Relaxed structures: Y3Sc2AlN6

In Y3Sc2AlN6, every Al atom was replaced by B, Ga or In. Each began in the structure of Y3Sc2AlN6, and the atoms and the lattice relaxed within its symmetry.

Y3Sc2BN6 (P3m1), unstable to distortion according to a learned potential, relaxed in r2SCAN (VASP):
{"group": "P3m1", "cell": {"a": 3.281, "c": 15.497}, "sites": [["B", "1a", 0, 0, 0.9966], ["N", "1a", 0, 0, 0.2369], ["N", "1a", 0, 0, 0.7562], ["N", "1b", "1/3", "2/3", 0.056], ["N", "1b", "1/3", "2/3", 0.59], ["N", "1c", "2/3", "1/3", 0.4237], ["N", "1c", "2/3", "1/3", 0.9369], ["Sc", "1a", 0, 0, 0.5071], ["Sc", "1c", "2/3", "1/3", 0.6731], ["Y", "1b", "1/3", "2/3", 0.3305], ["Y", "1b", "1/3", "2/3", 0.85], ["Y", "1c", "2/3", "1/3", 0.143]]}

Y3Sc2GaN6 (P3m1), relaxed in r2SCAN (VASP):
{"group": "P3m1", "cell": {"a": 3.317, "c": 15.985}, "sites": [["Ga", "1a", 0, 0, 0.9965], ["N", "1a", 0, 0, 0.2462], ["N", "1a", 0, 0, 0.7475], ["N", "1b", "1/3", "2/3", 0.069], ["N", "1b", "1/3", "2/3", 0.5869], ["N", "1c", "2/3", "1/3", 0.4263], ["N", "1c", "2/3", "1/3", 0.9243], ["Sc", "1a", 0, 0, 0.5068], ["Sc", "1c", "2/3", "1/3", 0.6669], ["Y", "1b", "1/3", "2/3", 0.3365], ["Y", "1b", "1/3", "2/3", 0.8375], ["Y", "1c", "2/3", "1/3", 0.1556]]}

Y3Sc2InN6 (P3m1), relaxed in r2SCAN (VASP):
{"group": "P3m1", "cell": {"a": 3.36, "c": 16.257}, "sites": [["In", "1a", 0, 0, 0.9968], ["N", "1a", 0, 0, 0.2518], ["N", "1a", 0, 0, 0.742], ["N", "1b", "1/3", "2/3", 0.0791], ["N", "1b", "1/3", "2/3", 0.5849], ["N", "1c", "2/3", "1/3", 0.4277], ["N", "1c", "2/3", "1/3", 0.9144], ["Sc", "1a", 0, 0, 0.5066], ["Sc", "1c", "2/3", "1/3", 0.6631], ["Y", "1b", "1/3", "2/3", 0.3401], ["Y", "1b", "1/3", "2/3", 0.83], ["Y", "1c", "2/3", "1/3", 0.1634]]}
